Relaxed structures from a DFT study of In on Sr's site in SrTiO3 (Pm-3m)

They can include metastable forms and reference structures, such as a clean host or a free molecule. Learned potentials proposed many of the starting structures, and made any amorphous part.

A periodic cell (InO36Sr11Ti12, charge +1), relaxed in r2SCAN:
60
Lattice="3.9067 7.8133 3.9067 3.9067 3.9067 -7.8133 -3.9067 7.8133 -3.9067" pbc="T T T"
Ti 1.895 9.8 -9.777
O 1.966 11.739 -9.627
O 0.018 9.716 -9.464
O 2.164 9.712 -7.798
Sr -0.014 11.74 -7.848
O 1.793 13.71 -7.795
O 3.919 5.912 -6.009
O -0.003 9.821 -6.029
O 3.942 13.712 -6.046
Ti 1.983 5.831 -5.931
O -1.899 7.811 -5.881
Ti -1.94 9.765 -5.894
Ti 1.947 9.751 -5.894
O 2.016 11.721 -5.89
Ti 1.911 13.66 -5.93
O 1.936 15.651 -5.871
O 1.971 3.933 -5.806
O 1.915 7.828 -5.789
O 5.843 11.715 -5.81
O 0 13.615 -5.694
O -0.017 5.835 -5.645
O 3.926 9.723 -5.636
Sr 3.938 11.697 -3.959
O 2.126 5.843 -3.884
Sr -0.014 7.816 -3.945
Sr 3.871 7.785 -3.931
O -1.708 9.77 -3.868
O 1.786 9.828 -3.884
O 6.253 9.949 -3.89
Sr -0.001 11.726 -3.932
O 2.156 13.639 -3.906
O 5.639 13.746 -3.882
Sr 3.885 15.625 -3.913
O -0.02 5.927 -2.185
O 3.952 9.802 -2.169
O 0.002 13.781 -2.195
O -1.838 3.913 -2.036
Ti 1.892 5.853 -2.027
O 2.003 7.813 -1.959
Ti -1.973 9.726 -2.016
Ti 1.929 9.758 -1.99
Ti 5.876 9.791 -1.983
Ti 2.012 13.642 -2.046
O 1.826 3.878 -1.915
O -1.884 11.743 -1.906
O 1.923 11.75 -1.842
O 0.036 9.749 -1.749
O 0.014 1.66 -1.542
In -0.032 15.353 -0.588
Sr 3.91 7.812 -0.117
Sr -0.035 3.841 -0.045
O 1.732 5.855 -0.001
Sr -0.016 7.814 -0.03
O 2.209 9.729 0.024
O 5.64 9.788 0.03
Sr -0.022 11.729 -0.026
Sr 3.92 11.72 -0.049
O 1.544 13.939 0.018
Ti 1.889 5.806 1.854
Ti 1.908 9.774 1.895

A periodic cell (InO36Sr11Ti12, charge -1), relaxed in r2SCAN:
60
Lattice="3.9067 7.8133 3.9067 3.9067 3.9067 -7.8133 -3.9067 7.8133 -3.9067" pbc="T T T"
Ti 1.944 13.667 -9.773
O 1.993 11.738 -9.685
O 1.93 5.926 -7.802
Sr -0.003 7.818 -7.815
O -1.926 9.78 -7.808
O 1.943 9.753 -7.806
Sr -0.008 11.729 -7.83
O 1.992 13.718 -7.802
Sr 3.903 15.645 -7.816
Ti 1.947 5.868 -5.871
O -1.864 7.825 -5.906
O 3.905 9.72 -5.884
Ti -1.958 9.771 -5.865
Ti 1.952 9.773 -5.869
Ti 5.859 9.76 -5.858
O 2.01 11.73 -5.873
O 5.773 11.731 -5.912
O 0.004 13.651 -5.881
Ti 1.956 13.69 -5.864
O 1.932 3.918 -5.795
O 3.908 5.948 -5.779
O 1.899 7.829 -5.831
O 0.01 9.834 -5.848
O 3.911 13.737 -5.835
O 1.913 15.634 -5.824
O 3.907 17.519 -5.825
Sr 0 3.914 -3.909
O -1.876 5.83 -3.905
O 1.913 5.896 -3.892
Sr -0.014 7.819 -3.91
Sr 3.898 7.817 -3.907
O 5.79 9.733 -3.897
O -1.918 9.828 -3.903
O 1.983 9.786 -3.9
Sr 0.002 11.729 -3.907
Sr 3.919 11.731 -3.908
In 7.803 11.717 -3.914
O 1.95 13.658 -3.91
O 1.935 3.923 -1.967
Ti -1.961 5.857 -1.961
Ti 1.944 5.864 -1.959
O 0.009 9.771 -1.965
Ti 1.95 9.778 -1.955
Ti 5.859 9.779 -1.95
O 1.953 11.729 -1.952
O 0.007 13.667 -1.981
Ti 1.952 13.682 -1.952
O 3.909 13.655 -1.97
O -1.916 3.921 -1.947
O 0.003 5.888 -1.913
O 1.977 7.828 -1.928
O 3.904 9.787 -1.907
O -1.917 11.733 -1.947
Sr -0.001 3.895 -0.004
O 1.973 5.854 0
Sr -0.001 7.818 -0.004
Sr 3.909 7.82 0.015
O 1.92 9.799 0.007
Ti 1.954 9.762 1.948
O 3.913 9.799 1.885

A periodic cell (InO36Sr11Ti12, atomic moments summing to 0.8 μB), relaxed in r2SCAN:
60
Lattice="3.9067 7.8133 3.9067 3.9067 3.9067 -7.8133 -3.9067 7.8133 -3.9067" pbc="T T T"
Ti 1.909 9.804 -9.81
Ti 1.905 13.652 -9.796
O 1.9 11.73 -9.615
Sr -0.028 11.723 -7.854
O 2.077 5.941 -7.799
O 1.911 9.687 -7.792
O -1.885 9.88 -7.804
Sr 3.891 11.73 -7.826
O 2.055 13.777 -7.792
Sr 3.88 15.649 -7.839
O 2.175 3.914 -6.005
Ti 1.924 5.881 -5.869
O -1.725 7.831 -5.945
O 3.931 9.631 -5.923
Ti -1.979 9.748 -5.854
Ti 5.812 9.73 -5.885
Ti 1.918 9.779 -5.895
O 2.118 11.735 -5.915
O 0.019 13.544 -5.939
Ti 1.916 13.676 -5.886
Ti 5.806 13.72 -5.893
O 3.94 17.407 -5.882
O 1.828 7.817 -5.767
O 0.031 9.927 -5.8
O 3.926 13.829 -5.76
O 1.826 15.644 -5.759
O 3.944 6.048 -5.741
O 5.756 11.732 -5.707
In 7.43 11.755 -4.08
O 1.888 5.763 -3.903
O -1.788 5.899 -3.883
Sr -0.035 7.829 -3.904
Sr 3.884 7.828 -3.897
O -1.959 9.733 -3.889
O 5.797 9.674 -3.89
O 2.038 9.853 -3.893
Sr -0.021 11.714 -3.927
Sr 3.862 11.728 -3.914
O 1.863 13.608 -3.882
Sr 3.897 15.643 -3.921
O -1.776 3.906 -1.998
Ti 1.916 5.854 -1.964
O 2.112 7.826 -2.015
O 0.029 9.648 -1.997
Ti 1.917 9.773 -1.984
Ti 5.833 9.763 -1.956
O -1.762 11.743 -2.01
O 3.941 13.525 -2.033
Ti 1.926 13.7 -1.953
O 1.837 3.917 -1.856
O 3.927 9.937 -1.873
O 1.822 11.744 -1.87
O 0.036 5.997 -1.85
O 0.028 13.901 -1.794
Sr -0.021 3.904 -0.021
O 2.073 5.959 0.024
Sr 3.887 7.817 -0.01
O 1.907 9.692 0.027
Sr 3.882 11.732 -0.002
O 3.937 9.599 1.919

A periodic cell (InO36Sr11Ti12, charge +1), relaxed in r2SCAN:
60
Lattice="3.9067 7.8133 3.9067 3.9067 3.9067 -7.8133 -3.9067 7.8133 -3.9067" pbc="T T T"
Ti 1.89 9.798 -9.807
Ti 1.872 13.64 -9.772
O 1.894 11.683 -9.541
Sr -0.03 11.718 -7.854
O 2.147 5.962 -7.822
Sr 3.866 7.828 -7.82
O 1.835 9.622 -7.766
Sr 3.869 11.71 -7.823
O 2.08 13.782 -7.804
Sr 3.859 15.653 -7.845
O -1.732 7.799 -6.026
O 3.917 9.662 -5.967
O -0.001 13.564 -5.98
Ti 1.935 5.871 -5.864
Ti -1.981 9.75 -5.924
Ti 5.799 9.742 -5.871
Ti 1.901 9.768 -5.889
O 2.032 11.706 -5.944
Ti 1.897 13.674 -5.884
Ti 5.773 13.714 -5.925
O 3.933 17.386 -5.924
O 1.834 7.768 -5.729
O -0.028 9.843 -5.68
O 3.891 13.761 -5.72
O 1.845 15.628 -5.72
O 3.915 6.019 -5.646
O 5.745 11.714 -5.633
In 7.534 11.963 -4.177
Sr 0.003 11.723 -3.953
Sr 3.903 15.623 -3.951
O 2.028 2.128 -3.902
O 1.839 5.617 -3.911
O -1.762 5.932 -3.87
Sr -0.057 7.812 -3.917
Sr 3.842 7.813 -3.88
O -2.377 9.355 -3.881
O 5.714 9.518 -3.909
O 2.07 9.848 -3.9
Sr 3.851 11.713 -3.921
O 1.779 13.571 -3.868
O 6.248 11.688 -2.363
O 2.039 7.791 -2.06
O -0.028 9.652 -2.138
O -1.793 11.702 -2.131
O 3.939 13.476 -2.062
Ti 1.901 5.842 -1.951
Ti 1.88 9.782 -2.005
Ti 5.836 9.753 -2.031
Ti 1.934 13.72 -1.952
O 3.93 9.949 -1.861
O 1.762 11.737 -1.85
O 0.027 5.915 -1.795
O 1.851 3.845 -1.73
O 0.02 14.056 -1.579
Sr 3.875 7.82 -0.055
O 2.125 5.98 0.041
O 1.81 9.646 -0.01
Sr 3.834 11.712 0.002
O 3.883 9.535 1.835
O 2.075 11.682 1.861

A periodic cell (InO36Sr11Ti12, charge +1), relaxed in r2SCAN:
60
Lattice="3.9067 7.8133 3.9067 3.9067 3.9067 -7.8133 -3.9067 7.8133 -3.9067" pbc="T T T"
Ti 1.912 9.832 -9.759
O 0 9.687 -9.549
O 2.015 11.724 -9.528
In 3.784 4.079 -7.824
O 1.746 6.087 -7.816
O 2.102 9.623 -7.835
Sr 0 11.709 -7.83
O 1.785 13.827 -7.823
O 3.942 5.704 -6.228
O 0.033 9.752 -5.991
O 1.936 11.718 -6.011
O 3.93 13.616 -6.003
Ti 1.912 5.889 -5.876
Ti -1.936 9.736 -5.867
Ti 1.969 9.791 -5.869
Ti 1.908 13.67 -5.89
Ti 5.826 13.718 -5.853
Ti 5.863 9.736 -5.849
O 3.93 9.852 -5.752
O 0.009 5.824 -5.66
O 2.058 7.802 -5.715
O -0.009 13.667 -5.728
O 1.955 15.603 -5.692
O 6.054 11.687 -5.483
O 2.142 5.701 -3.957
O 1.812 2.134 -3.899
Sr 0.021 3.888 -3.905
Sr 0.02 7.817 -3.927
Sr 3.897 7.847 -3.878
O 5.97 9.501 -3.905
O -1.713 9.606 -3.91
O 1.865 9.929 -3.89
Sr -0.02 11.697 -3.94
Sr 3.923 11.726 -3.914
O 2.084 13.503 -3.892
Sr 3.87 15.647 -3.909
O 6.016 11.694 -2.305
O -0.026 5.878 -2.214
O -0.014 13.585 -2.201
O 2.005 15.622 -2.187
O 1.968 7.824 -2.106
O 3.931 9.818 -2.054
Ti 1.922 5.854 -1.96
Ti 5.881 9.745 -1.983
Ti -1.936 9.752 -1.993
Ti 1.882 13.683 -1.994
Ti 1.964 9.777 -1.941
O 1.927 3.906 -1.815
O 0.023 9.8 -1.803
O 1.97 11.753 -1.677
O 0.036 1.837 -1.62
Sr -0.007 3.905 -0.009
O 1.784 6.034 -0.016
Sr -0.015 7.828 -0.015
Sr 3.903 7.789 -0.006
Sr -0.005 11.717 -0.007
O 1.451 14.174 -0.002
O 2.114 9.556 0.05
O 2.016 11.724 1.719
O 1.893 3.886 1.795

A periodic cell (InO36Sr11Ti12, atomic moments summing to 0.8 μB), relaxed in r2SCAN:
60
Lattice="3.9067 7.8133 3.9067 3.9067 3.9067 -7.8133 -3.9067 7.8133 -3.9067" pbc="T T T"
O 0.021 9.697 -9.603
O 2.007 11.717 -9.602
O 1.84 5.986 -7.815
O 2.102 9.639 -7.814
Sr -0.007 11.709 -7.85
O 1.812 13.811 -7.818
O 3.93 5.841 -6.057
O 0.022 9.792 -6.015
O 1.981 11.726 -5.998
O 3.921 13.692 -6.004
Ti 5.843 9.748 -5.851
Ti -1.952 9.751 -5.858
Ti 1.944 9.778 -5.899
Ti 1.917 13.669 -5.871
Ti 5.818 13.711 -5.898
Ti 1.909 5.889 -5.845
O 0.026 5.822 -5.739
O 1.967 7.808 -5.729
O 3.915 9.774 -5.736
O 5.891 11.714 -5.656
O 0.008 13.662 -5.726
O 1.943 15.623 -5.713
O 1.818 2.102 -3.905
O 2.103 5.721 -3.924
O -2.027 5.948 -3.906
Sr -0.022 7.806 -3.917
Sr 3.895 7.825 -3.901
O 5.966 9.585 -3.904
O -1.735 9.675 -3.907
O 1.832 9.894 -3.909
Sr -0.011 11.715 -3.918
Sr 3.885 11.72 -3.903
In 7.499 11.964 -3.928
O 2.091 13.543 -3.91
Sr 3.897 15.619 -3.918
O 0.021 5.877 -2.082
O 1.978 7.819 -2.094
O 3.922 9.796 -2.076
O 5.942 11.708 -2.15
O 0.014 13.648 -2.105
O 2.042 15.622 -2.112
Ti -1.993 5.896 -1.994
Ti 5.852 9.747 -1.962
Ti -1.962 9.751 -1.982
Ti 1.942 9.767 -1.982
Ti 1.905 13.686 -1.954
Ti 1.928 5.851 -1.948
O 0.029 1.889 -1.76
O 1.944 3.911 -1.824
O 0.018 9.773 -1.798
O 1.965 11.718 -1.825
Sr -0.007 3.909 -0.023
O 1.837 6.013 0.006
Sr -0.009 7.814 -0.015
Sr 3.904 7.803 0.014
O 2.109 9.623 0.016
Sr -0.01 11.733 -0.025
Sr 3.88 11.732 -0.01
O 1.958 3.908 1.82
O 2.019 11.708 1.832

A periodic cell (InO36Sr11Ti12, atomic moments summing to 0.8 μB), relaxed in r2SCAN:
60
Lattice="3.9067 7.8133 3.9067 3.9067 3.9067 -7.8133 -3.9067 7.8133 -3.9067" pbc="T T T"
Ti 1.906 9.822 -9.77
Ti 1.921 13.678 -9.762
O 2.07 7.829 -9.594
O 0.034 9.695 -9.573
O 2.041 15.676 -9.587
Sr -0.017 7.835 -7.777
Sr 3.891 7.819 -7.796
O 2.097 9.891 -7.769
Sr -0.004 11.754 -7.8
Sr 3.886 11.755 -7.803
O 1.885 13.603 -7.768
Sr 3.879 15.688 -7.803
O 1.915 15.671 -5.955
O 3.941 5.98 -5.882
O 1.913 7.837 -5.949
Ti 1.932 9.793 -5.867
Ti 5.82 9.768 -5.862
O 0.027 9.878 -5.942
Ti 5.817 13.744 -5.889
O 3.934 13.782 -5.914
Ti 1.932 5.885 -5.823
Ti -1.96 9.78 -5.817
Ti 1.918 13.701 -5.842
O 2.045 3.936 -5.659
O 0.035 5.822 -5.745
O -1.796 7.843 -5.743
O 3.928 9.739 -5.689
O 2.044 11.752 -5.719
O 0.013 13.647 -5.728
In 7.47 11.822 -4.073
Sr -0.002 3.95 -3.897
O 2.054 6.01 -3.863
Sr -0.032 7.841 -3.87
Sr 3.888 7.833 -3.874
O 1.856 9.677 -3.872
O -1.78 9.929 -3.855
O 6.036 9.997 -3.859
Sr 0.014 11.755 -3.887
Sr 3.871 11.755 -3.878
O 5.821 13.525 -3.863
O 2.061 13.813 -3.879
O 1.898 3.93 -2.025
O 0.026 5.948 -2.003
O -1.929 7.842 -1.965
Ti 1.928 9.797 -1.958
O 3.936 9.857 -2.034
O 1.926 11.755 -2.04
O 0.028 13.777 -2.017
Ti 1.916 5.886 -1.939
Ti 5.843 9.804 -1.905
Ti 1.925 13.722 -1.918
O 0.035 1.851 -1.763
O 2.034 7.848 -1.79
O 0.033 9.763 -1.79
O 1.869 5.771 0.045
Sr 3.891 7.845 0.027
O 5.759 9.685 0.048
O 2.099 9.921 0.042
O 1.931 13.548 0.04
O 1.928 7.847 1.876

A periodic cell (InO78Sr25Ti26, charge +1), relaxed in r2SCAN:
130
Lattice="11.72 3.9067 0 0 11.72 -3.9067 3.9067 0 11.72" pbc="T T T"
O 6.035 13.722 -3.898
O 2.122 7.771 -2.022
O 7.85 9.641 -2.023
Ti 1.931 9.783 -1.979
Ti 9.766 9.781 -1.952
O 6.009 11.716 -2.001
O 11.775 13.46 -2.001
Ti 9.789 13.659 -2.008
O 5.784 7.797 -1.868
Ti 5.849 9.751 -1.935
O 11.747 9.852 -1.867
O 3.961 9.843 -1.816
O 9.689 11.707 -1.796
O 7.873 13.841 -1.828
O 1.924 11.674 -1.733
O 1.552 1.543 0.031
Sr 7.806 3.888 0.007
Sr 3.955 3.951 0.015
O 5.82 5.779 0.009
O 2.051 5.957 0.018
O 10.002 5.981 -0.008
Sr 3.917 7.813 -0.003
Sr 7.816 7.813 0.014
Sr 11.74 7.841 0.007
O 1.89 9.608 0.047
O 9.708 9.628 0.018
O 5.997 9.818 0.027
Sr 3.918 11.699 0
Sr 7.818 11.719 -0.001
Sr 11.737 11.715 -0.001
O 9.895 13.845 -0.004
O 10.178 3.873 1.543
O 3.913 1.85 1.768
O 2.063 3.855 1.774
O 9.864 11.711 1.84
O 7.83 13.576 1.849
Ti 5.858 1.943 1.931
O 7.881 5.677 1.857
O 6.001 7.786 1.911
Ti 1.974 9.742 1.934
O 3.937 9.656 1.867
O 11.742 9.66 1.899
O 2.055 11.7 1.86
Ti 9.782 13.686 1.927
Ti 1.92 1.917 1.958
O 5.78 3.89 2.034
Ti 1.975 5.84 1.952
Ti 5.891 5.842 1.956
O 3.94 5.918 2.027
Ti 9.81 5.882 1.967
Ti 5.874 9.756 1.967
Ti 9.78 9.774 1.956
O 1.898 7.786 2.107
O 9.685 7.776 2.064
O 7.831 9.827 2.084
O 5.81 11.705 2.052
O 11.74 13.725 2.105
O 11.753 5.994 2.195
O 5.753 1.864 3.91
O 2.122 2.053 3.916
Sr 3.935 3.902 3.901
Sr 7.784 3.893 3.948
Sr 11.744 3.896 3.892
O 9.677 5.637 3.888
O 5.975 5.918 3.915
Sr 3.933 7.764 3.865
Sr 7.819 7.806 3.924
Sr 11.75 7.836 3.937
O 13.646 9.61 3.908
O 9.872 9.849 3.908
Sr 3.93 11.705 3.874
Sr 7.849 11.707 3.877
Sr 11.731 11.699 3.898
O 9.644 13.575 3.931
O 5.707 9.664 3.956
O 13.867 13.785 3.964
O 11.742 5.759 5.748
O 9.897 7.791 5.747
O 6.114 11.698 5.726
O 13.896 11.73 5.74
O 11.756 13.555 5.739
Ti 5.87 1.951 5.842
O 5.971 3.889 5.795
O 3.935 5.723 5.797
Ti 13.69 5.845 5.839
O 7.837 9.617 5.78
Ti 9.788 5.846 5.857
Ti 5.866 5.876 5.876
O 7.83 5.967 5.948
Ti 5.879 9.815 5.89
Ti 9.769 9.76 5.859
Ti 13.704 9.753 5.867
O 11.76 9.877 5.924
O 9.678 11.706 5.948
Ti 9.754 13.664 5.858
Ti 13.651 13.651 5.863
O 3.93 2.019 5.993
O 9.7 3.896 6
O 5.704 7.821 5.959
O 13.604 7.799 5.995
O 3.945 10.162 6.261
O 5.992 2.039 7.846
Sr 3.939 3.913 7.805
Sr 7.827 3.908 7.812
Sr 11.728 3.883 7.807
O 5.817 5.734 7.835
O 13.572 5.717 7.821
O 9.886 5.935 7.817
Sr 3.916 7.827 7.817
Sr 7.83 7.813 7.822
Sr 11.717 7.821 7.806
O 9.72 9.671 7.816
O 13.771 9.883 7.819
Sr 7.811 11.701 7.817
Sr 11.697 11.674 7.818
O 13.532 13.426 7.83
O 6.075 9.81 7.859
O 3.916 1.722 9.639
O 13.821 7.798 9.641
Ti 5.876 1.934 9.741
O 9.903 3.889 9.699
O 7.846 5.711 9.706
Ti 13.641 5.903 9.715
Ti 5.865 5.882 9.78
Ti 9.765 5.853 9.768
O 5.768 3.842 9.945
O 11.749 5.968 9.877
O 7.816 2.053 9.997
O 13.568 3.907 9.997
In 15.376 4.153 11.456

A periodic cell (InO78Sr25Ti26, charge -1), relaxed in r2SCAN:
130
Lattice="11.72 3.9067 0 0 11.72 -3.9067 3.9067 0 11.72" pbc="T T T"
O 0 5.869 -1.952
O 5.853 7.811 -1.954
Ti 1.944 9.765 -1.958
Ti 5.85 9.765 -1.953
O 7.807 9.757 -1.958
Ti 9.764 9.761 -1.955
O 5.852 11.716 -1.956
Ti 9.766 13.672 -1.96
O 1.973 7.806 -1.937
O 3.911 9.756 -1.935
O 2.008 11.719 -1.892
O 9.747 11.709 -1.936
O 11.718 13.608 -1.897
O 7.806 13.655 -1.935
O 2.01 2.011 0.002
Sr 3.909 3.9 0
Sr 7.831 3.903 0.001
O 1.955 5.844 0
O 5.864 5.856 -0.002
O 9.71 5.92 0.002
Sr 3.902 7.813 -0.005
Sr 7.815 7.81 -0.003
Sr 11.719 7.79 -0.005
O 1.967 9.751 0.007
O 5.866 9.769 0.004
O 9.766 9.75 0.002
Sr 3.905 11.717 0
Sr 7.814 11.719 -0.002
Sr 11.72 11.714 0
O 9.755 13.653 0.004
Ti 1.949 1.94 1.948
Ti 9.769 5.852 1.946
O 5.861 7.813 1.944
O 11.721 9.75 1.947
O 7.813 13.669 1.947
Ti 9.767 13.668 1.944
O 11.719 13.675 1.943
Ti 5.858 1.949 1.956
O 3.915 1.964 1.961
O 1.973 3.911 1.97
O 5.868 3.906 1.952
O 9.709 3.904 2.016
Ti 1.954 5.846 1.952
O 3.912 5.868 1.952
Ti 5.869 5.859 1.951
O 7.809 5.873 1.965
O 11.721 5.921 2.018
O 1.949 7.806 1.953
O 9.75 7.817 1.975
Ti 1.951 9.76 1.95
O 3.909 9.762 1.963
Ti 5.863 9.766 1.961
O 7.816 9.776 1.953
Ti 9.768 9.754 1.956
O 1.957 11.718 1.952
O 5.855 11.719 1.963
O 9.775 11.713 1.957
O 5.852 1.949 3.913
O 1.978 1.968 3.916
Sr 3.904 3.898 3.901
Sr 7.812 3.903 3.902
Sr 11.719 3.9 3.886
O 5.855 5.856 3.904
O 9.745 5.873 3.915
Sr 3.904 7.812 3.905
Sr 7.814 7.81 3.905
Sr 11.721 7.81 3.909
O 5.876 9.75 3.901
O 9.777 9.767 3.909
O 13.672 9.765 3.907
Sr 3.903 11.715 3.922
Sr 7.815 11.719 3.905
Sr 11.72 11.716 3.907
O 9.764 13.672 3.901
O 13.657 13.66 3.898
O 9.763 3.902 5.85
Ti 9.765 5.856 5.849
O 11.719 5.851 5.84
O 5.869 7.805 5.842
O 3.907 9.711 5.802
O 7.82 9.739 5.842
O 5.926 11.718 5.801
O 13.665 11.715 5.845
O 11.712 13.647 5.843
O 3.908 1.952 5.885
Ti 5.859 1.951 5.867
O 5.859 3.908 5.856
O 3.904 5.86 5.859
Ti 5.858 5.865 5.857
O 7.811 5.854 5.867
Ti 13.674 5.858 5.855
O 9.774 7.808 5.869
O 13.671 7.817 5.865
Ti 5.854 9.766 5.862
Ti 9.757 9.761 5.86
O 11.716 9.769 5.869
Ti 13.67 9.769 5.86
O 9.743 11.715 5.863
Ti 9.762 13.672 5.857
Ti 13.672 13.673 5.858
O 5.883 1.967 7.81
Sr 3.906 3.907 7.817
Sr 7.812 3.903 7.816
Sr 11.72 3.904 7.804
O 5.854 5.871 7.811
O 9.77 5.852 7.81
O 13.649 5.869 7.808
Sr 3.905 7.829 7.812
Sr 7.812 7.806 7.815
Sr 11.722 7.807 7.811
O 5.922 9.706 7.812
O 9.752 9.766 7.814
O 13.677 9.782 7.812
Sr 7.793 11.72 7.815
Sr 11.714 11.716 7.813
O 13.613 13.615 7.812
O 9.775 13.672 7.813
In 15.619 15.617 7.807
O 3.909 2.005 9.704
O 5.866 3.913 9.749
O 13.611 3.906 9.711
O 13.668 7.82 9.747
Ti 5.856 1.948 9.773
O 7.822 1.979 9.758
O 9.793 3.905 9.768
O 7.819 5.847 9.764
Ti 5.863 5.856 9.767
Ti 9.773 5.856 9.764
O 11.716 5.883 9.758
Ti 13.678 5.854 9.765

A periodic cell (InO78Sr25Ti26, atomic moments summing to 0.8 μB), relaxed in r2SCAN:
130
Lattice="11.72 3.9067 0 0 11.72 -3.9067 3.9067 0 11.72" pbc="T T T"
O 2.155 7.811 -1.97
O 7.881 9.637 -2.009
Ti 1.965 9.782 -1.992
Ti 9.796 9.792 -1.952
O 6.055 11.724 -1.991
Ti 9.796 13.678 -1.95
O 0.059 6.002 -1.885
O 5.799 7.813 -1.897
Ti 5.884 9.771 -1.947
O 3.982 9.883 -1.875
O 9.694 11.726 -1.876
O 11.793 13.513 -1.949
O 7.883 13.812 -1.899
O 1.961 11.726 -1.839
O 2.035 1.976 0.018
O 5.972 2.006 0.005
Sr 3.939 3.909 0.008
Sr 7.815 3.911 0.007
O 5.869 5.819 0.004
O 2.072 5.902 0.012
O 9.902 5.924 0.01
Sr 3.945 7.82 -0.006
Sr 7.845 7.834 0.008
Sr 11.762 7.808 -0.001
O 1.967 9.712 0.02
O 9.765 9.704 0.006
O 5.99 9.813 0.011
Sr 3.953 11.725 -0.006
Sr 7.847 11.728 0.013
Sr 11.777 11.724 0.006
O 9.868 13.769 0.004
O 9.988 3.913 1.841
Ti 1.96 1.927 1.923
O 3.981 1.85 1.931
O 2.143 3.92 1.938
O 7.878 5.745 1.903
O 6.042 7.821 1.921
O 3.966 9.652 1.911
O 11.779 9.653 1.902
Ti 1.997 9.758 1.917
O 2.137 11.728 1.912
O 9.945 11.728 1.884
O 7.871 13.557 1.921
Ti 5.884 1.954 1.959
O 5.809 3.917 2.001
Ti 2.001 5.84 1.958
Ti 5.902 5.867 1.959
Ti 9.807 5.88 1.953
O 3.968 5.988 2.013
O 1.892 7.822 2.026
O 9.704 7.817 2.019
Ti 5.903 9.776 1.963
Ti 9.813 9.779 1.953
O 7.874 9.891 2.026
O 5.796 11.727 2.002
Ti 9.812 13.688 1.954
O 11.777 13.806 2.014
O 11.793 6.027 2.056
O 5.882 1.918 3.919
O 2.07 2.026 3.928
Sr 3.954 3.9 3.901
Sr 7.847 3.918 3.918
Sr 11.762 3.909 3.873
O 9.77 5.776 3.905
O 5.972 5.904 3.91
Sr 3.959 7.81 3.891
Sr 7.858 7.821 3.915
Sr 11.772 7.829 3.913
O 5.849 9.735 3.921
O 13.672 9.726 3.923
O 9.893 9.838 3.907
Sr 3.945 11.726 3.898
Sr 7.866 11.731 3.902
Sr 11.754 11.711 3.892
O 9.785 13.615 3.912
O 13.794 13.754 3.93
O 6.044 3.914 5.833
O 3.962 5.731 5.809
O 11.777 5.735 5.817
Ti 13.718 5.849 5.825
O 9.963 7.817 5.8
O 7.88 9.628 5.795
O 6.127 11.728 5.809
O 13.887 11.736 5.813
O 11.786 13.541 5.821
Ti 13.675 13.631 5.819
Ti 5.904 1.969 5.872
O 3.963 2.086 5.923
O 9.693 3.914 5.94
Ti 5.898 5.886 5.863
Ti 9.811 5.867 5.859
O 7.869 6 5.913
O 5.771 7.826 5.893
O 13.6 7.823 5.946
Ti 13.713 9.748 5.865
Ti 5.898 9.805 5.873
Ti 9.799 9.774 5.86
O 11.782 9.914 5.93
O 9.691 11.725 5.921
Ti 9.777 13.68 5.861
O 3.978 9.968 5.972
O 5.958 1.998 7.827
Sr 3.963 3.925 7.8
Sr 7.842 3.911 7.82
Sr 11.76 3.915 7.803
O 5.864 5.837 7.819
O 13.685 5.791 7.836
O 9.88 5.925 7.817
Sr 3.952 7.841 7.811
Sr 7.856 7.818 7.817
Sr 11.745 7.829 7.805
O 9.771 9.718 7.817
O 6.047 9.762 7.828
O 13.8 9.846 7.825
Sr 7.837 11.727 7.826
Sr 11.75 11.725 7.822
O 13.708 13.622 7.828
O 9.975 3.911 9.718
O 7.877 5.724 9.719
Ti 13.675 5.912 9.732
O 13.885 7.814 9.714
O 3.974 1.788 9.757
Ti 5.878 1.94 9.782
O 7.881 2.109 9.806
O 5.774 3.91 9.803
Ti 5.886 5.872 9.772
Ti 9.788 5.862 9.768
O 11.786 6.003 9.83
O 13.618 3.914 9.905
In 15.263 3.894 11.521

A periodic cell (InO36Sr11Ti12, charge +1), relaxed in r2SCAN:
60
Lattice="3.9067 7.8133 3.9067 3.9067 3.9067 -7.8133 -3.9067 7.8133 -3.9067" pbc="T T T"
O 1.978 7.804 -9.699
Ti 1.968 9.74 -9.734
O -0.027 9.744 -9.491
O 1.716 13.536 -7.864
Sr 0.033 7.81 -7.795
Sr 3.909 7.792 -7.794
O 2.122 9.886 -7.823
Sr -0.01 11.713 -7.786
Sr 3.908 15.627 -7.793
O 3.836 5.643 -6.262
O 3.857 13.692 -6.075
O 1.915 15.667 -6.087
O 2.007 7.8 -5.962
O -0.049 9.707 -6.022
Ti 1.948 5.825 -5.867
Ti 1.968 13.7 -5.863
Ti -1.92 9.793 -5.812
Ti 2.008 9.768 -5.813
O 1.919 11.732 -5.773
Ti 5.861 13.634 -5.801
O 1.814 3.901 -5.676
O -0.065 5.924 -5.682
O 5.759 7.835 -5.676
O -2.119 7.81 -5.568
O 3.91 9.792 -5.615
Sr -0.019 3.946 -3.892
O 2.115 5.947 -3.939
In -3.666 7.829 -3.87
Sr 0.019 7.833 -3.888
Sr 3.864 7.794 -3.872
O 1.764 9.695 -3.917
O -1.758 9.967 -3.898
O 6.357 10.23 -3.921
Sr 0.054 11.734 -3.923
Sr 3.897 11.721 -3.881
O 5.526 13.596 -3.924
O 2.081 13.853 -3.928
O -2.076 7.804 -2.24
O 3.901 9.752 -2.2
O -0.036 13.623 -2.225
O 1.845 3.883 -2.076
O -0.042 5.903 -2.147
O 1.941 11.732 -2.053
Ti 1.952 5.874 -1.928
O 1.927 7.816 -1.874
Ti -1.917 9.806 -1.935
Ti 2.008 9.768 -1.917
Ti 5.905 9.799 -1.89
Ti 1.946 13.66 -1.937
O 3.858 5.854 -1.815
O -0.045 9.757 -1.772
O -0.066 1.769 -1.558
O 1.752 5.75 -0.009
Sr -0.002 7.825 -0.002
Sr 3.897 7.803 0.013
O 5.633 9.626 0.019
O 2.165 9.864 -0.019
O 1.65 13.596 -0.008
O 1.85 7.82 1.732
Ti 2.012 5.916 1.966
